Relaxed structures: Ti2SnS3Se3

A uniaxial stress strained Ti2SnS3Se3 along [1-100]. Positive strain is tensile. The atoms and the rest of the lattice relaxed, so that the only stress is the imposed one.

Ti2SnS3Se3 (P3m1), relaxed in BEEF-vdW (VASP):
{"group": "P3m1", "cell": {"a": 3.605, "c": 19.32}, "sites": [["S", "1b", "1/3", "2/3", 0.0825], ["S", "1c", "2/3", "1/3", 0.2599], ["S", "1c", "2/3", "1/3", 0.9256], ["Se", "1b", "1/3", "2/3", 0.4082], ["Se", "1b", "1/3", "2/3", 0.7437], ["Se", "1c", "2/3", "1/3", 0.5854], ["Sn", "1a", 0, 0, 0.0041], ["Ti", "1a", 0, 0, 0.3262], ["Ti", "1a", 0, 0, 0.6644]]}

Ti2SnS3Se3 (P3m1), -0.5% uniaxial strain along [1-100], relaxed in r2SCAN+rVV10 (VASP):
{"group": "Cm", "cell": {"a": 6.152, "b": 3.574, "c": 17.989, "beta": 90.06}, "sites": [["S", "2a", 0.1664, 0.5, 0.7467], ["S", "2a", 0.1667, 0.5, 0.0796], ["S", "2a", 0.3334, 0, 0.9129], ["Se", "2a", 0.1666, 0.5, 0.4184], ["Se", "2a", 0.3331, 0, 0.5879], ["Se", "2a", 0.3336, 0, 0.2497], ["Sn", "2a", 0.0001, 0, 0.9961], ["Ti", "2a", 0.0002, 0, 0.6745], ["Ti", "2a", 0.5, 0.5, 0.3342]]}

Ti2SnS3Se3 (P3m1), -0.5% uniaxial strain along [1-100], relaxed in rev-vdW-DF2 (VASP):
{"group": "Cm", "cell": {"a": 6.14, "b": 3.567, "c": 17.789, "beta": 90.09}, "sites": [["S", "2a", 0.1665, 0.5, 0.7476], ["S", "2a", 0.1668, 0.5, 0.0824], ["S", "2a", 0.3333, 0, 0.9105], ["Se", "2a", 0.1667, 0.5, 0.4207], ["Se", "2a", 0.3332, 0, 0.5854], ["Se", "2a", 0.3334, 0, 0.2481], ["Sn", "2a", 0.0001, 0, 0.9963], ["Ti", "2a", 0, 0, 0.3345], ["Ti", "2a", 0.5, 0.5, 0.6745]]}

Ti2SnS3Se3 (P3m1), -0.5% uniaxial strain along [1-100], relaxed in BEEF-vdW (VASP):
{"group": "Cm", "cell": {"a": 6.212, "b": 3.609, "c": 19.339, "beta": 90.08}, "sites": [["S", "2a", 0.1664, 0.5, 0.74], ["S", "2a", 0.1668, 0.5, 0.0743], ["S", "2a", 0.3332, 0, 0.9174], ["Se", "2a", 0.1667, 0.5, 0.415], ["Se", "2a", 0.3329, 0, 0.5915], ["Se", "2a", 0.3335, 0, 0.2565], ["Sn", "2a", 0.5, 0.5, 0.9958], ["Ti", "2a", 0.0001, 0, 0.3359], ["Ti", "2a", 0.0004, 0, 0.6736]]}

Ti2SnS3Se3 (P3m1), -1% uniaxial strain along [1-100], relaxed in r2SCAN+rVV10 (VASP):
{"group": "Cm", "cell": {"a": 6.121, "b": 3.578, "c": 18.009, "beta": 90.2}, "sites": [["S", "2a", 0.1662, 0.5, 0.7467], ["S", "2a", 0.1672, 0.5, 0.0796], ["S", "2a", 0.3332, 0, 0.9128], ["Se", "2a", 0.1668, 0.5, 0.4185], ["Se", "2a", 0.3326, 0, 0.5879], ["Se", "2a", 0.3334, 0, 0.2497], ["Sn", "2a", 0.0002, 0, 0.9961], ["Ti", "2a", 0.0001, 0, 0.3342], ["Ti", "2a", 0.0002, 0, 0.6745]]}

Ti2SnS3Se3 (P3m1), -1% uniaxial strain along [1-100], relaxed in rev-vdW-DF2 (VASP):
{"group": "Cm", "cell": {"a": 6.109, "b": 3.571, "c": 17.815, "beta": 90.22}, "sites": [["S", "2a", 0.1664, 0.5, 0.7477], ["S", "2a", 0.167, 0.5, 0.0823], ["S", "2a", 0.3332, 0, 0.9104], ["Se", "2a", 0.1669, 0.5, 0.4207], ["Se", "2a", 0.3328, 0, 0.5854], ["Se", "2a", 0.3334, 0, 0.2481], ["Sn", "2a", 0.0001, 0, 0.9963], ["Ti", "2a", 0, 0, 0.3345], ["Ti", "2a", 0, 0, 0.6746]]}

Ti2SnS3Se3 (P3m1), -1% uniaxial strain along [1-100], relaxed in BEEF-vdW (VASP):
{"group": "Cm", "cell": {"a": 6.181, "b": 3.613, "c": 19.365, "beta": 90.26}, "sites": [["S", "2a", 0.1659, 0.5, 0.7404], ["S", "2a", 0.1678, 0.5, 0.0744], ["S", "2a", 0.3333, 0, 0.9175], ["Se", "2a", 0.1674, 0.5, 0.4146], ["Se", "2a", 0.3317, 0, 0.5918], ["Se", "2a", 0.3334, 0, 0.2561], ["Sn", "2a", 0.0005, 0, 0.9959], ["Ti", "2a", 0.0003, 0, 0.3355], ["Ti", "2a", 0.4998, 0.5, 0.6739]]}

Ti2SnS3Se3 (P3m1), -1.5% uniaxial strain along [1-100], relaxed in r2SCAN+rVV10 (VASP):
{"group": "Cm", "cell": {"a": 6.09, "b": 3.583, "c": 18.031, "beta": 90.32}, "sites": [["S", "2a", 0.1662, 0.5, 0.7468], ["S", "2a", 0.1674, 0.5, 0.0796], ["S", "2a", 0.3331, 0, 0.9127], ["Se", "2a", 0.1669, 0.5, 0.4185], ["Se", "2a", 0.3323, 0, 0.5878], ["Se", "2a", 0.3334, 0, 0.2497], ["Sn", "2a", 0.0003, 0, 0.9961], ["Ti", "2a", 0.0001, 0, 0.3342], ["Ti", "2a", 0.0004, 0, 0.6745]]}

Ti2SnS3Se3 (P3m1), -1.5% uniaxial strain along [1-100], relaxed in rev-vdW-DF2 (VASP):
{"group": "Cm", "cell": {"a": 6.078, "b": 3.575, "c": 17.841, "beta": 90.34}, "sites": [["S", "2a", 0.1663, 0.5, 0.7478], ["S", "2a", 0.1672, 0.5, 0.0823], ["S", "2a", 0.3332, 0, 0.9104], ["Se", "2a", 0.167, 0.5, 0.4208], ["Se", "2a", 0.3325, 0, 0.5854], ["Se", "2a", 0.3334, 0, 0.248], ["Sn", "2a", 0.0002, 0, 0.9962], ["Ti", "2a", 0.0001, 0, 0.6746], ["Ti", "2a", 0.5, 0.5, 0.3345]]}

Ti2SnS3Se3 (P3m1), -1.5% uniaxial strain along [1-100], relaxed in BEEF-vdW (VASP):
{"group": "Cm", "cell": {"a": 6.15, "b": 3.617, "c": 19.43, "beta": 90.4}, "sites": [["S", "2a", 0.1662, 0.5, 0.7418], ["S", "2a", 0.1679, 0.5, 0.074], ["S", "2a", 0.3327, 0, 0.9174], ["Se", "2a", 0.1677, 0.5, 0.4133], ["Se", "2a", 0.3317, 0, 0.5933], ["Se", "2a", 0.3333, 0, 0.2549], ["Sn", "2a", 0.0003, 0, 0.9957], ["Ti", "2a", 0.0004, 0, 0.3342], ["Ti", "2a", 0.4998, 0.5, 0.6754]]}

Ti2SnS3Se3 (P3m1), -1.5% uniaxial strain along [1-100], other dimensions held, relaxed in r2SCAN+rVV10 (VASP):
{"group": "Cm", "cell": {"a": 6.09, "b": 3.57, "c": 17.966, "beta": 90.0}, "sites": [["S", "2a", 0.1645, 0.5, 0.2527], ["S", "2a", 0.1668, 0.5, 0.92], ["S", "2a", 0.3346, 0, 0.0876], ["Se", "2a", 0.1661, 0.5, 0.5812], ["Se", "2a", 0.3327, 0, 0.4125], ["Se", "2a", 0.3348, 0, 0.7508], ["Sn", "2a", 0.0007, 0, 0.0039], ["Ti", "2a", 0.0004, 0, 0.6659], ["Ti", "2a", 0.4994, 0.5, 0.3254]]}

Ti2SnS3Se3 (P3m1), -1.5% uniaxial strain along [1-100], other dimensions held, relaxed in rev-vdW-DF2 (VASP):
{"group": "Cm", "cell": {"a": 6.078, "b": 3.563, "c": 17.761, "beta": 90.0}, "sites": [["S", "2a", 0.1649, 0.5, 0.2516], ["S", "2a", 0.1662, 0.5, 0.9172], ["S", "2a", 0.3344, 0, 0.0901], ["Se", "2a", 0.1662, 0.5, 0.5789], ["Se", "2a", 0.3333, 0, 0.415], ["Se", "2a", 0.3348, 0, 0.7525], ["Sn", "2a", 0.0003, 0, 0.0038], ["Ti", "2a", 0.0003, 0, 0.6656], ["Ti", "2a", 0.4997, 0.5, 0.3253]]}
